Relaxed structures: Ta2CN

Films of Ta2CN with (11-20) faces were cut to different thicknesses. Each has the bulk's composition, and bare surfaces. The in-plane lattice was held at the bulk's, and all atoms relaxed.

The (11-20) surface of Ta2CN (P3m1), 4.8 Å film, relaxed in r2SCAN (VASP):
12
Lattice="5.893 0 0 0 5.6393 0 0 0 16.2332" pbc="T T F"
C 3.691 0.89 6.371
N 0.734 4.741 6.438
Ta 5.662 0.816 6.83
Ta 2.702 4.814 6.807
Ta 3.032 1.786 8.117
N 0.953 2.03 8.117
C 3.909 3.656 8.117
Ta 0.059 3.841 8.117
Ta 5.662 0.816 9.403
Ta 2.702 4.814 9.426
N 0.734 4.741 9.795
C 3.691 0.89 9.862

The (11-20) surface of Ta2CN (P3m1), 6.5 Å film, relaxed in r2SCAN (VASP):
16
Lattice="5.893 0 0 0 5.6393 0 0 0 17.8498" pbc="T T F"
C 3.681 0.861 6.366
N 0.747 4.777 6.552
Ta 2.711 4.798 6.645
Ta 5.675 0.829 6.827
N 0.962 2.08 7.894
C 3.774 3.637 7.939
Ta 2.965 1.748 8.128
Ta 5.769 3.828 8.263
Ta 5.769 1.008 9.587
Ta 2.965 4.567 9.722
C 3.774 0.818 9.911
N 0.962 4.9 9.956
Ta 5.675 3.648 11.023
Ta 2.711 1.978 11.205
N 0.747 1.957 11.298
C 3.681 3.681 11.484

The (11-20) surface of Ta2CN (P3m1), 8.1 Å film, relaxed in r2SCAN (VASP):
20
Lattice="5.893 0 0 0 5.6393 0 0 0 19.4664" pbc="T T F"
C 3.736 0.876 6.252
N 0.724 4.718 6.585
Ta 2.708 4.826 6.583
Ta 5.702 0.776 6.866
Ta 2.954 1.78 7.943
N 0.931 2.029 7.945
C 3.702 3.708 7.927
Ta 5.748 3.783 8.298
C 3.584 0.981 9.733
Ta 5.664 0.98 9.733
Ta 3.049 4.688 9.733
N 0.997 4.754 9.733
Ta 5.748 3.783 11.168
Ta 2.954 1.78 11.523
N 0.931 2.029 11.522
C 3.702 3.708 11.539
Ta 5.702 0.776 12.6
N 0.724 4.718 12.882
Ta 2.708 4.826 12.883
C 3.736 0.876 13.214

The (11-20) surface of Ta2CN (P3m1), 9.7 Å film, relaxed in r2SCAN (VASP):
24
Lattice="5.893 0 0 0 5.6393 0 0 0 21.0829" pbc="T T F"
C 3.634 0.863 6.413
N 0.745 4.777 6.449
Ta 2.731 4.748 6.734
Ta 5.649 0.813 6.822
N 0.901 1.983 8.024
C 3.953 3.661 8.019
Ta 2.966 1.848 8.086
Ta 0.113 3.869 8.166
Ta 5.653 0.913 9.58
Ta 2.783 4.697 9.593
C 3.639 0.892 9.846
N 0.763 4.773 9.93
N 0.763 1.953 11.153
C 3.639 3.712 11.236
Ta 2.783 1.877 11.49
Ta 5.653 3.733 11.503
Ta 0.113 1.05 12.917
Ta 2.966 4.667 12.997
C 3.953 0.841 13.064
N 0.901 4.803 13.059
Ta 2.731 1.929 14.349
Ta 5.649 3.633 14.261
N 0.745 1.957 14.634
C 3.634 3.682 14.67
